Relaxed structures: Ge7Si2C

In Ge7Si2C, every Ge atom was replaced by Sn or Pb. Each began in the structure of Ge7Si2C, and the atoms and the lattice relaxed within its symmetry.

Ge7Si2C (R3m), unstable to distortion according to a learned potential, relaxed in PBEsol (VASP):
{"group": "R3m", "cell": {"a": 3.823, "c": 47.178}, "sites": [["C", "3a", 0, 0, 0.4505], ["Ge", "3a", 0, 0, 0.0037], ["Ge", "3a", 0, 0, 0.0552], ["Ge", "3a", 0, 0, 0.2467], ["Ge", "3a", 0, 0, 0.4083], ["Ge", "3a", 0, 0, 0.5993], ["Ge", "3a", 0, 0, 0.6509], ["Ge", "3a", 0, 0, 0.845], ["Si", "3a", 0, 0, 0.196], ["Si", "3a", 0, 0, 0.7943]]}

Ge7Si2C (R3m), unstable to distortion according to a learned potential, relaxed in SOGGA (VASP):
{"group": "R3m", "cell": {"a": 3.806, "c": 47.046}, "sites": [["C", "3a", 0, 0, 0.5493], ["Ge", "3a", 0, 0, 0.1551], ["Ge", "3a", 0, 0, 0.3491], ["Ge", "3a", 0, 0, 0.4006], ["Ge", "3a", 0, 0, 0.5916], ["Ge", "3a", 0, 0, 0.7534], ["Ge", "3a", 0, 0, 0.9448], ["Ge", "3a", 0, 0, 0.9962], ["Si", "3a", 0, 0, 0.2058], ["Si", "3a", 0, 0, 0.804]]}

Sn7Si2C (R3m), unstable to distortion according to a learned potential, relaxed in PBEsol (VASP):
{"group": "R3m", "cell": {"a": 4.261, "c": 53.593}, "sites": [["C", "3a", 0, 0, 0.5452], ["Si", "3a", 0, 0, 0.2053], ["Si", "3a", 0, 0, 0.8072], ["Sn", "3a", 0, 0, 0.1568], ["Sn", "3a", 0, 0, 0.3506], ["Sn", "3a", 0, 0, 0.4027], ["Sn", "3a", 0, 0, 0.5857], ["Sn", "3a", 0, 0, 0.7591], ["Sn", "3a", 0, 0, 0.9427], ["Sn", "3a", 0, 0, 0.9947]]}

Sn7Si2C (R3m), unstable to distortion according to a learned potential, relaxed in SOGGA (VASP):
{"group": "R3m", "cell": {"a": 4.23, "c": 53.492}, "sites": [["C", "3a", 0, 0, 0.5447], ["Si", "3a", 0, 0, 0.2056], ["Si", "3a", 0, 0, 0.8075], ["Sn", "3a", 0, 0, 0.1571], ["Sn", "3a", 0, 0, 0.3507], ["Sn", "3a", 0, 0, 0.4027], ["Sn", "3a", 0, 0, 0.5851], ["Sn", "3a", 0, 0, 0.7594], ["Sn", "3a", 0, 0, 0.9426], ["Sn", "3a", 0, 0, 0.9945]]}
